Relaxed structures: TiWN2

Hydrostatic pressure was applied to TiWN2. The atoms and the lattice relaxed at each pressure.

TiWN2 (R-3m), unstable to distortion according to a learned potential, relaxed in PBE (Quantum ESPRESSO):
{"group": "R-3m", "cell": {"a": 3.006, "c": 15.159}, "sites": [["N", "6c", 0, 0, 0.2463], ["Ti", "3b", 0, 0, 0.5], ["W", "3a", 0, 0, 0]]}

TiWN2 (R-3m), unstable to distortion according to a learned potential, relaxed in LDA (VASP):
{"group": "R-3m", "cell": {"a": 2.966, "c": 14.903}, "sites": [["N", "6c", 0, 0, 0.2462], ["Ti", "3b", 0, 0, 0.5], ["W", "3a", 0, 0, 0]]}

TiWN2 (R-3m), unstable to distortion according to a learned potential, relaxed in r2SCAN+rVV10 (VASP):
{"group": "R-3m", "cell": {"a": 2.985, "c": 15.16}, "sites": [["N", "6c", 0, 0, 0.2457], ["Ti", "3b", 0, 0, 0.5], ["W", "3a", 0, 0, 0]]}

TiWN2 (R-3m), unstable to distortion according to a learned potential, relaxed in PBEsol (SIESTA):
{"group": "R-3m", "cell": {"a": 2.987, "c": 15.034}, "sites": [["N", "6c", 0, 0, 0.2463], ["Ti", "3b", 0, 0, 0.5], ["W", "3a", 0, 0, 0]]}

TiWN2 (R-3m), at 1.5 GPa, relaxed in PBE (Quantum ESPRESSO):
{"group": "R-3m", "cell": {"a": 3.002, "c": 15.136}, "sites": [["N", "6c", 0, 0, 0.2463], ["Ti", "3b", 0, 0, 0.5], ["W", "3a", 0, 0, 0]]}

TiWN2 (R-3m), at 1.5 GPa, relaxed in r2SCAN+rVV10 (VASP):
{"group": "R-3m", "cell": {"a": 2.981, "c": 15.14}, "sites": [["N", "6c", 0, 0, 0.2457], ["Ti", "3b", 0, 0, 0.5], ["W", "3a", 0, 0, 0]]}

TiWN2 (R-3m), at 1.5 GPa, relaxed in PBEsol (SIESTA):
{"group": "R-3m", "cell": {"a": 2.983, "c": 15.009}, "sites": [["N", "6c", 0, 0, 0.2462], ["Ti", "3b", 0, 0, 0.5], ["W", "3a", 0, 0, 0]]}

TiWN2 (R-3m), at 3 GPa, relaxed in PBE (Quantum ESPRESSO):
{"group": "R-3m", "cell": {"a": 2.997, "c": 15.114}, "sites": [["N", "6c", 0, 0, 0.2462], ["Ti", "3b", 0, 0, 0.5], ["W", "3a", 0, 0, 0]]}

TiWN2 (R-3m), at 3 GPa, relaxed in r2SCAN+rVV10 (VASP):
{"group": "R-3m", "cell": {"a": 2.976, "c": 15.12}, "sites": [["N", "6c", 0, 0, 0.2456], ["Ti", "3b", 0, 0, 0.5], ["W", "3a", 0, 0, 0]]}

TiWN2 (R-3m), at 6 GPa, relaxed in PBE (Quantum ESPRESSO):
{"group": "R-3m", "cell": {"a": 2.988, "c": 15.071}, "sites": [["N", "6c", 0, 0, 0.2461], ["Ti", "3b", 0, 0, 0.5], ["W", "3a", 0, 0, 0]]}

TiWN2 (R-3m), at 6 GPa, relaxed in LDA (VASP):
{"group": "R-3m", "cell": {"a": 2.95, "c": 14.826}, "sites": [["N", "6c", 0, 0, 0.246], ["Ti", "3b", 0, 0, 0.5], ["W", "3a", 0, 0, 0]]}

TiWN2 (R-3m), at 6 GPa, relaxed in r2SCAN+rVV10 (VASP):
{"group": "R-3m", "cell": {"a": 2.968, "c": 15.082}, "sites": [["N", "6c", 0, 0, 0.2455], ["Ti", "3b", 0, 0, 0.5], ["W", "3a", 0, 0, 0]]}
